Relaxed structures: Li2CdGeS4

One point defect at a time was put into Li2CdGeS4: Li-on-Ge antisite; Cd vacancy. The perfect cell has 32 atoms. Its lattice was held, and the atoms relaxed.

Li2CdGeS4 (Pmn21), relaxed in HSE06:
{"group": "Pmn2_1", "cell": {"a": 7.778, "b": 6.864, "c": 6.405}, "sites": [["Cd", "2a", 0, 0.6483, 0.4961], ["Ge", "2a", 0, 0.326, 0.9985], ["Li", "4b", 0.2462, 0.8293, 0.9975], ["S", "2a", 0, 0.3077, 0.3446], ["S", "2a", 0, 0.6342, 0.8955], ["S", "4b", 0.2289, 0.1684, 0.8777]]}

Li2CdGeS4 (Pmn21), relaxed in r2SCAN+D3(BJ)-ATM:
{"group": "Pmn2_1", "cell": {"a": 7.743, "b": 6.799, "c": 6.368}, "sites": [["Cd", "2a", 0, 0.6498, 0.4963], ["Ge", "2a", 0, 0.3257, 0.9988], ["Li", "4b", 0.246, 0.8295, 0.9977], ["S", "2a", 0, 0.3059, 0.3462], ["S", "2a", 0, 0.6367, 0.8965], ["S", "4b", 0.229, 0.1667, 0.876]]}

A neutral Li-on-Ge antisite in Li2CdGeS4 (Pmn21), 32-atom cell, spin-polarized, relaxed in HSE06:
32
Lattice="0 6.8644 6.4046 0 -6.8644 6.4046 7.7777 0 -6.4046" pbc="T T T"
Li 5.784 1.171 -3.233
S 5.672 -1.171 -2.447
Li 1.934 -1.205 -0.056
Cd 3.84 2.463 -0.094
Li 5.895 -1.118 0.025
S 5.972 1.223 0.643
S 5.842 -5.836 0.694
S 1.936 1.028 0.694
S 3.897 -2.098 0.907
Cd 0 -1.982 2.954
Li 5.648 1.049 2.987
Ge 3.874 -2.233 3.101
Ge 3.904 4.631 3.101
Li 1.994 1.171 3.172
S 3.829 -4.35 3.764
S 3.949 2.515 3.764
S 2.106 -1.171 3.958
S 5.587 -1.127 3.967
S 2.19 5.737 3.967
S 0 2.229 4.052
S 0 -5.991 5.89
Li 5.843 -1.205 6.348
Ge 0 2.232 6.278
Cd 3.937 2.463 6.311
Li 1.882 -1.118 6.43
S 0 4.349 6.937
S 1.806 1.223 7.047
S 0 -2.189 7.055
S 3.881 -2.098 7.312
Li 0 -4.346 7.423
Li 2.129 1.049 9.391
Cd 0 -2.167 9.482

A neutral Li-on-Ge antisite in Li2CdGeS4 (Pmn21), 32-atom cell, spin-polarized, relaxed in PBEsol:
32
Lattice="0 6.816 6.3636 0 -6.816 6.3636 7.7127 0 -6.3636" pbc="T T T"
Li 5.72 1.17 -3.222
S 5.622 -1.129 -2.416
Li 1.896 -1.216 -0.064
Cd 3.817 2.451 -0.091
Li 5.852 -1.121 0.021
S 5.787 -5.808 0.67
S 1.926 1.008 0.67
S 5.903 1.191 0.653
S 3.862 -2.073 0.878
Cd 0 -1.922 2.941
Li 5.697 1.091 3.021
Ge 3.852 -2.209 3.078
Li 1.992 1.17 3.141
Ge 3.861 4.607 3.078
S 3.788 -4.33 3.747
S 3.925 2.486 3.747
S 2.09 -1.129 3.948
S 5.578 -1.102 3.945
S 2.135 5.713 3.945
S 0 2.225 3.996
S 0 -5.973 5.812
Ge 0 2.2 6.235
Li 5.816 -1.216 6.299
Cd 3.896 2.451 6.273
Li 1.861 -1.121 6.384
S 0 4.32 6.91
S 0 -2.244 6.959
S 1.81 1.191 7.016
S 3.85 -2.073 7.241
Li 0 -4.381 7.471
Cd 0 -2.14 9.375
Li 2.016 1.091 9.385

A neutral Li-on-Ge antisite in Li2CdGeS4 (Pmn21), 32-atom cell, spin-polarized, relaxed in r2SCAN:
32
Lattice="0 6.8545 6.4032 0 -6.8545 6.4032 7.7744 0 -6.4032" pbc="T T T"
Li 5.772 1.169 -3.243
S 5.663 -1.158 -2.441
Li 1.924 -1.209 -0.06
Cd 3.852 2.461 -0.095
Li 5.894 -1.117 0.022
S 5.837 -5.826 0.675
S 1.938 1.028 0.675
S 5.972 1.218 0.66
S 3.893 -2.088 0.904
Cd 0 -1.972 2.97
Li 5.713 1.072 3.032
Ge 3.875 -2.229 3.097
Ge 3.9 4.625 3.097
Li 2.002 1.169 3.16
S 3.82 -4.349 3.759
S 3.954 2.506 3.759
S 2.112 -1.158 3.962
S 5.593 -1.132 3.968
S 0 2.221 4.045
S 2.181 5.723 3.968
S 0 -5.965 5.828
Li 5.85 -1.209 6.343
Ge 0 2.224 6.276
Cd 3.922 2.461 6.308
Li 1.881 -1.117 6.425
S 0 4.341 6.946
S 0 -2.214 7.03
S 1.802 1.218 7.063
S 3.881 -2.088 7.307
Li 0 -4.371 7.457
Li 2.062 1.072 9.435
Cd 0 -2.165 9.461

A neutral Li-on-Ge antisite in Li2CdGeS4 (Pmn21), 32-atom cell, spin-polarized, relaxed in r2SCAN+D3(BJ)-ATM:
32
Lattice="0 6.7991 6.3677 0 -6.7991 6.3677 7.743 0 -6.3677" pbc="T T T"
Li 5.749 1.161 -3.243
S 5.63 -1.133 -2.418
Li 1.909 -1.209 -0.06
Cd 3.848 2.436 -0.097
Li 5.868 -1.106 0.021
S 5.824 -5.78 0.65
S 1.919 1.019 0.65
S 5.95 1.202 0.684
S 3.878 -2.061 0.89
Cd 0 -1.965 2.992
Ge 3.863 -2.209 3.078
Li 5.743 1.082 3.058
Li 1.994 1.161 3.125
Ge 3.88 4.59 3.078
S 3.804 -4.327 3.729
S 3.939 2.472 3.729
S 2.113 -1.133 3.95
S 5.583 -1.125 3.949
S 2.16 5.674 3.949
S 0 2.191 4.021
S 0 -5.89 5.735
Ge 0 2.202 6.249
Li 5.834 -1.209 6.308
Cd 3.895 2.436 6.271
Li 1.875 -1.106 6.389
S 0 4.312 6.93
S 0 -2.213 6.958
S 1.793 1.202 7.051
S 3.865 -2.061 7.257
Li 0 -4.354 7.425
Cd 0 -2.147 9.386
Li 2 1.082 9.426

A neutral Cd vacancy in Li2CdGeS4 (Pmn21), 32-atom cell, spin-polarized, relaxed in HSE06:
31
Lattice="0 6.8644 6.4046 0 -6.8644 6.4046 7.7777 0 -6.4046" pbc="T T T"
Li 5.838 1.283 -3.206
S 5.57 -1.127 -2.382
Li 5.901 -1.207 0.038
Cd 3.821 2.428 -0.005
Li 1.893 -1.197 0.109
S 6.037 1.253 0.574
S 6.005 -5.73 0.786
S 1.773 1.134 0.786
S 3.907 -2.116 1.015
Li 5.91 1.019 3.053
Ge 3.887 -2.352 3.219
Li 1.94 1.283 3.198
Ge 3.89 4.512 3.219
Cd 0 -2.437 3.566
S 3.782 -4.478 3.828
S 3.996 2.386 3.828
S 2.208 -1.127 4.022
S 5.794 -1.527 4.051
S 1.984 5.337 4.051
S 0 3.076 4.212
Ge 0 -4.636 6.377
Li 1.877 -1.207 6.442
Cd 3.957 2.428 6.399
Ge 0 2.529 6.417
Li 5.885 -1.197 6.514
S 0 -2.548 6.927
S 1.74 1.253 6.979
S 3.871 -2.116 7.419
S 0 4.495 7.384
Li 1.868 1.019 9.458
S 0 1.981 10.56

A neutral Cd vacancy in Li2CdGeS4 (Pmn21), 32-atom cell, spin-polarized, relaxed in PBEsol:
31
Lattice="0 6.816 6.3636 0 -6.816 6.3636 7.7127 0 -6.3636" pbc="T T T"
Li 5.832 1.288 -3.157
S 5.552 -1.105 -2.347
Li 1.876 -1.182 0.049
Cd 3.784 2.412 -0.01
Li 5.859 -1.204 0.057
S 5.967 1.224 0.582
S 5.939 -5.707 0.794
S 1.774 1.109 0.794
S 3.854 -2.098 0.977
Li 5.847 0.961 3.056
Ge 3.848 -2.327 3.19
Li 1.881 1.288 3.207
Ge 3.865 4.489 3.19
Cd 0 -2.406 3.506
S 3.757 -4.46 3.811
S 3.956 2.356 3.811
S 5.749 -1.474 3.989
S 2.161 -1.105 4.016
S 1.964 5.342 3.989
S 0 3.032 4.165
Ge 0 -4.598 6.348
Li 1.854 -1.204 6.42
Li 5.837 -1.182 6.413
Cd 3.928 2.412 6.354
Ge 0 2.498 6.377
S 1.746 1.224 6.946
S 0 -2.529 6.992
S 3.859 -2.098 7.34
S 0 4.485 7.32
Li 1.865 0.961 9.42
S 0 1.995 10.482

A neutral Cd vacancy in Li2CdGeS4 (Pmn21), 32-atom cell, spin-polarized, relaxed in r2SCAN:
31
Lattice="0 6.8545 6.4032 0 -6.8545 6.4032 7.7744 0 -6.4032" pbc="T T T"
Li 5.872 1.307 -3.189
S 5.59 -1.114 -2.378
Li 5.899 -1.206 0.049
Cd 3.822 2.418 -0.008
Li 1.884 -1.194 0.087
S 6.024 1.227 0.599
S 6.002 -5.726 0.787
S 1.772 1.128 0.787
S 3.889 -2.111 1
Li 5.894 0.995 3.073
Ge 3.864 -2.333 3.206
Li 1.902 1.307 3.214
Ge 3.91 4.521 3.206
Cd 0 -2.433 3.527
S 3.786 -4.46 3.824
S 3.989 2.394 3.824
S 5.74 -1.451 4.036
S 2.185 -1.114 4.025
S 2.035 5.404 4.036
S 0 2.955 4.206
Ge 0 -4.623 6.38
Cd 3.953 2.418 6.395
Ge 0 2.479 6.414
Li 1.875 -1.206 6.452
Li 5.89 -1.194 6.49
S 0 -2.547 6.979
S 1.75 1.227 7.002
S 3.885 -2.111 7.403
S 0 4.467 7.352
Li 1.88 0.995 9.476
S 0 1.99 10.559

A neutral Cd vacancy in Li2CdGeS4 (Pmn21), 32-atom cell, spin-polarized, relaxed in r2SCAN+D3(BJ)-ATM:
31
Lattice="0 6.7991 6.3677 0 -6.7991 6.3677 7.743 0 -6.3677" pbc="T T T"
Li 5.853 1.291 -3.163
S 5.56 -1.095 -2.353
Cd 3.801 2.396 -0.011
Li 1.877 -1.181 0.069
Li 5.882 -1.194 0.055
S 6 1.216 0.594
S 5.976 -5.69 0.795
S 1.767 1.109 0.795
S 3.873 -2.08 0.984
Li 5.879 0.972 3.054
Ge 3.854 -2.315 3.185
Li 1.89 1.291 3.205
Ge 3.889 4.484 3.185
Cd 0 -2.398 3.513
S 3.767 -4.441 3.794
S 3.976 2.358 3.794
S 5.745 -1.455 4.003
S 2.183 -1.095 4.015
S 1.998 5.344 4.003
S 0 2.95 4.165
Ge 0 -4.586 6.356
Li 1.861 -1.194 6.423
Li 5.866 -1.181 6.436
Cd 3.942 2.396 6.356
Ge 0 2.469 6.377
S 0 -2.518 6.975
S 1.743 1.216 6.962
S 0 4.453 7.31
S 3.87 -2.08 7.352
Li 1.864 0.972 9.422
S 0 1.974 10.503
